Trigonal In3Al5P8 from first principles

In3Al5P8 was derived from In3Ga5N8 (P3m1; itself made from GaN by substitution) by replacing Ga by Al, then replacing N by P.

How was it computed?
We optimised the atoms and lattice with plane-wave r2SCAN in VASP, keeping the symmetry. We then ran the hybrid HSE06@PBE (GPAW) on the result. For comparison we relaxed it with PBEsol (VASP).

Computing times, on virtual CPUs of a shared Intel Xeon server
Method | k-points | One run
r2SCAN (VASP) | 7×7×1 | not given
PBEsol (VASP) | 7×7×1 | not given
HSE06@PBE (GPAW) | 4×4×1 | 2.1 min on 6 CPUs
One run is the wall time to compute the 16-atom cell from scratch, at fixed geometry with those k-points, plus any analysis of its bands, orbitals and charges, which differs between methods.

The formation energy's elemental references include orthorhombic P.

What does the calculation predict?
Band gap (eV): r2SCAN gives 1.55, HSE06@PBE gives 1.94, PBEsol gives 1.12
Formation energy (eV/atom): r2SCAN gives −0.570, PBEsol gives −0.406
Volume per atom (Å³): r2SCAN gives 22.35, PBEsol gives 22.21
Harmonic-mean electron mass (m_e): r2SCAN gives 0.366, PBEsol gives 0.390

In r2SCAN the gap is indirect; the valence edge is mainly P p.

What is known of its stability?
At 0 K, the machine-learned potential PET-MAD-S 1.6 finds no imaginary vibration in a supercell of 64 atoms.

Where are the atoms?
The crystal is trigonal (P3m1). Its primitive cell in fractional coordinates:
a, b, c = 3.971, 3.971, 26.188 Å; α, β, γ = 90°, 90°, 120°
P 0.6667 0.3333 0.2177
P 0.3333 0.6667 0.0981
P 0.6667 0.3333 0.4561
P 0.3333 0.6667 0.3374
P 0.6667 0.3333 0.7254
P 0.3333 0.6667 0.5904
P 0.6667 0.3333 0.9788
P 0.3333 0.6667 0.8437
Al 0.6667 0.3333 0.1269
Al 0.3333 0.6667 0.2466
Al 0.6667 0.3333 0.366
Al 0.3333 0.6667 0.7534
Al 0.3333 0.6667 0.0072
In 0.3333 0.6667 0.4935
In 0.6667 0.3333 0.6277
In 0.6667 0.3333 0.8812